Relaxed structures: GaAlAs2

One point defect at a time was put into GaAlAs2: Ga vacancy (site 2 of 3); As-on-Ga antisite (site 3 of 3). The perfect cell has 24 atoms. Its lattice was held, and the atoms relaxed.

A neutral Ga vacancy (site 2 of 3) in GaAlAs2 (P1), 24-atom cell, relaxed in LDA:
23
Lattice="-0.0001 3.9644 6.5201 0.0001 3.9644 -6.5201 -10.2783 -1.9822 0.0002" pbc="T T T"
As -5.715 1.962 -4.056
As -2.191 3.902 -4.038
Al -8.068 1.925 -3.268
Ga -4.516 3.948 -3.247
As -1.2 1.982 -1.058
As -4.541 -0.01 -0.812
As -8.008 1.982 -0.816
As -4.544 3.971 -0.803
As -1.151 5.949 -0.803
Al -9.218 -0.007 -0.065
Ga -2.243 0.056 0.025
Al -5.698 1.977 -0.008
Ga -2.241 3.915 0.034
Al -5.713 5.947 0.009
Al -9.142 3.961 0.076
As -9.146 -0.012 2.401
As -5.686 1.996 2.447
As -9.361 3.949 2.513
As -2.132 4.1 2.504
Al -8.054 2.013 3.244
Ga -1.146 2 3.283
Ga -4.464 3.972 3.256
As -8.01 1.971 5.697

A neutral As-on-Ga antisite (site 3 of 3) in GaAlAs2 (P1), 24-atom cell, relaxed in LDA:
24
Lattice="-0.0001 3.9644 6.5201 0.0001 3.9644 -6.5201 -10.2783 -1.9822 0.0002" pbc="T T T"
As -5.708 1.994 -4.087
As -2.276 3.958 -3.985
Al -7.992 1.986 -3.251
Ga -1.115 1.981 -3.257
Ga -4.57 3.96 -3.239
As -4.698 -0.013 -0.886
As -7.977 2.002 -0.822
As -1.089 2.083 -0.839
As -4.573 3.964 -0.806
As -1.105 5.845 -0.848
Al -9.103 0.025 0.011
As -2.296 -0.003 -0.025
Al -5.708 1.989 0.001
Al -9.128 3.957 0.014
Ga -2.317 3.964 0.039
Al -5.74 5.929 0
As -9.122 0.007 2.443
As -5.702 1.965 2.435
As -9.12 3.963 2.445
As -2.282 3.967 2.471
Ga -4.589 3.962 3.224
Al -7.985 1.984 3.27
Ga -1.122 1.982 3.251
As -8.023 1.982 5.703
